Relaxed structures: Hf4ZrSTe9

In Hf4ZrSTe9, every Hf atom was replaced by Nb, Mo, Sn or Pt. Each began in the structure of Hf4ZrSTe9, and the atoms and the lattice relaxed within its symmetry.

Hf4ZrSTe9 (Cm), relaxed in r2SCAN+rVV10:
{"group": "Cm", "cell": {"a": 24.51, "b": 3.938, "c": 9.609, "beta": 101.89}, "sites": [["Hf", "2a", 0.0997, 0.5, 0.7983], ["Hf", "2a", 0.1997, 0, 0.5935], ["Hf", "2a", 0.3954, 0, 0.2], ["Hf", "2a", 0.4977, 0.5, 0.0001], ["S", "2a", 0.3285, 0.5, 0.1464], ["Te", "2a", 0.014, 0, 0.711], ["Te", "2a", 0.0836, 0.5, 0.0867], ["Te", "2a", 0.1138, 0.5, 0.508], ["Te", "2a", 0.186, 0, 0.8855], ["Te", "2a", 0.214, 0, 0.3025], ["Te", "2a", 0.2848, 0.5, 0.6842], ["Te", "2a", 0.3865, 0, 0.4935], ["Te", "2a", 0.4113, 0, 0.912], ["Te", "2a", 0.4839, 0.5, 0.2882], ["Zr", "2a", 0.301, 0.5, 0.3902]]}

Hf4ZrSTe9 (Cm), relaxed in rVV10:
{"group": "Cm", "cell": {"a": 24.663, "b": 3.968, "c": 9.648, "beta": 102.36}, "sites": [["Hf", "2a", 0.1004, 0.5, 0.7992], ["Hf", "2a", 0.2001, 0, 0.5935], ["Hf", "2a", 0.3942, 0, 0.1985], ["Hf", "2a", 0.4977, 0.5, 0.0005], ["S", "2a", 0.327, 0.5, 0.1431], ["Te", "2a", 0.0136, 0, 0.7089], ["Te", "2a", 0.0847, 0.5, 0.0902], ["Te", "2a", 0.113, 0.5, 0.5058], ["Te", "2a", 0.1879, 0, 0.8895], ["Te", "2a", 0.2128, 0, 0.2994], ["Te", "2a", 0.2861, 0.5, 0.687], ["Te", "2a", 0.3872, 0, 0.4958], ["Te", "2a", 0.4103, 0, 0.9086], ["Te", "2a", 0.4841, 0.5, 0.2906], ["Zr", "2a", 0.3008, 0.5, 0.3892]]}

Nb4ZrSTe9 (Cm), relaxed in rVV10:
{"group": "Cm", "cell": {"a": 23.504, "b": 3.756, "c": 9.606, "beta": 97.59}, "sites": [["Nb", "2a", 0.0949, 0.5, 0.8256], ["Nb", "2a", 0.3106, 0.5, 0.3713], ["Nb", "2a", 0.4045, 0, 0.1834], ["Nb", "2a", 0.4977, 0.5, 0.0129], ["S", "2a", 0.1695, 0, 0.8712], ["Te", "2a", 0.0114, 0, 0.7177], ["Te", "2a", 0.0891, 0.5, 0.1083], ["Te", "2a", 0.1097, 0.5, 0.5183], ["Te", "2a", 0.2183, 0, 0.3191], ["Te", "2a", 0.2909, 0.5, 0.6795], ["Te", "2a", 0.3127, 0.5, 0.088], ["Te", "2a", 0.392, 0, 0.482], ["Te", "2a", 0.4135, 0, 0.8981], ["Te", "2a", 0.4883, 0.5, 0.2985], ["Zr", "2a", 0.197, 0, 0.626]]}

Mo4ZrSTe9 (Cm), relaxed in rVV10:
{"group": "Cm", "cell": {"a": 23.513, "b": 3.615, "c": 9.534, "beta": 98.48}, "sites": [["Mo", "2a", 0.0228, 0, 0.9924], ["Mo", "2a", 0.0945, 0.5, 0.8284], ["Mo", "2a", 0.3158, 0.5, 0.3644], ["Mo", "2a", 0.383, 0, 0.2073], ["S", "2a", 0.1727, 0, 0.8823], ["Te", "2a", 0.0122, 0, 0.7106], ["Te", "2a", 0.0998, 0.5, 0.509], ["Te", "2a", 0.1021, 0.5, 0.1184], ["Te", "2a", 0.2228, 0, 0.3317], ["Te", "2a", 0.286, 0.5, 0.6584], ["Te", "2a", 0.305, 0.5, 0.0734], ["Te", "2a", 0.3926, 0, 0.4961], ["Te", "2a", 0.4271, 0, 0.942], ["Te", "2a", 0.4781, 0.5, 0.255], ["Zr", "2a", 0.1856, 0, 0.6307]]}

Sn4ZrSTe9 (Cm), relaxed in rVV10:
{"group": "Cm", "cell": {"a": 26.685, "b": 4.184, "c": 9.222, "beta": 108.76}, "sites": [["S", "2a", 0.3227, 0.5, 0.507], ["Sn", "2a", 0.1001, 0.5, 0.4069], ["Sn", "2a", 0.2034, 0, 0.8153], ["Sn", "2a", 0.4024, 0, 0.576], ["Sn", "2a", 0.4965, 0.5, 0.9906], ["Te", "2a", 0.0078, 0, 0.3314], ["Te", "2a", 0.0883, 0.5, 0.0639], ["Te", "2a", 0.1111, 0.5, 0.7532], ["Te", "2a", 0.1889, 0, 0.4789], ["Te", "2a", 0.2148, 0, 0.1581], ["Te", "2a", 0.2896, 0.5, 0.89], ["Te", "2a", 0.3797, 0, 0.2372], ["Te", "2a", 0.4045, 0, 0.9058], ["Te", "2a", 0.4919, 0.5, 0.6522], ["Zr", "2a", 0.2984, 0.5, 0.2336]]}

Pt4ZrSTe9 (Cm), relaxed in rVV10:
{"group": "Cm", "cell": {"a": 23.684, "b": 4.037, "c": 9.031, "beta": 110.87}, "sites": [["Pt", "2a", 0.1052, 0.5, 0.8152], ["Pt", "2a", 0.1985, 0, 0.5859], ["Pt", "2a", 0.3871, 0, 0.2064], ["Pt", "2a", 0.4955, 0.5, 0.006], ["S", "2a", 0.3161, 0.5, 0.0944], ["Te", "2a", 0.0233, 0, 0.7368], ["Te", "2a", 0.08, 0.5, 0.0925], ["Te", "2a", 0.1155, 0.5, 0.5194], ["Te", "2a", 0.1883, 0, 0.8841], ["Te", "2a", 0.2152, 0, 0.2938], ["Te", "2a", 0.2814, 0.5, 0.6614], ["Te", "2a", 0.398, 0, 0.5429], ["Te", "2a", 0.4107, 0, 0.9169], ["Te", "2a", 0.4707, 0.5, 0.2816], ["Zr", "2a", 0.3145, 0.5, 0.3627]]}

Pt4ZrSTe9 (Cm), held on the lattice of Hf4ZrSTe9, relaxed in r2SCAN+rVV10:
{"group": "Cm", "cell": {"a": 24.511, "b": 3.938, "c": 9.607, "beta": 101.89}, "sites": [["Pt", "2a", 0.099, 0.5, 0.7997], ["Pt", "2a", 0.2045, 0, 0.6054], ["Pt", "2a", 0.3873, 0, 0.201], ["Pt", "2a", 0.4862, 0.5, 0.9745], ["S", "2a", 0.3238, 0.5, 0.1397], ["Te", "2a", 0.0241, 0, 0.7303], ["Te", "2a", 0.062, 0.5, 0.0461], ["Te", "2a", 0.1285, 0.5, 0.5459], ["Te", "2a", 0.1754, 0, 0.8635], ["Te", "2a", 0.2311, 0, 0.3457], ["Te", "2a", 0.2804, 0.5, 0.6684], ["Te", "2a", 0.4016, 0, 0.539], ["Te", "2a", 0.4097, 0, 0.9108], ["Te", "2a", 0.4612, 0.5, 0.2352], ["Zr", "2a", 0.3251, 0.5, 0.3948]]}

Pt4ZrSTe9 (Cm), held on the lattice of Hf4ZrSTe9, relaxed in rVV10:
{"group": "Cm", "cell": {"a": 24.663, "b": 3.968, "c": 9.648, "beta": 102.36}, "sites": [["Pt", "2a", 0.0137, 0, 0.0235], ["Pt", "2a", 0.1159, 0.5, 0.8018], ["Pt", "2a", 0.2942, 0.5, 0.3938], ["Pt", "2a", 0.3986, 0, 0.194], ["S", "2a", 0.1806, 0, 0.8697], ["Te", "2a", 0.0399, 0, 0.7609], ["Te", "2a", 0.092, 0.5, 0.0955], ["Te", "2a", 0.0987, 0.5, 0.4603], ["Te", "2a", 0.2164, 0, 0.3319], ["Te", "2a", 0.2707, 0.5, 0.6614], ["Te", "2a", 0.3202, 0.5, 0.1275], ["Te", "2a", 0.3721, 0, 0.4545], ["Te", "2a", 0.4359, 0, 0.9439], ["Te", "2a", 0.4751, 0.5, 0.2697], ["Zr", "2a", 0.1758, 0, 0.6118]]}
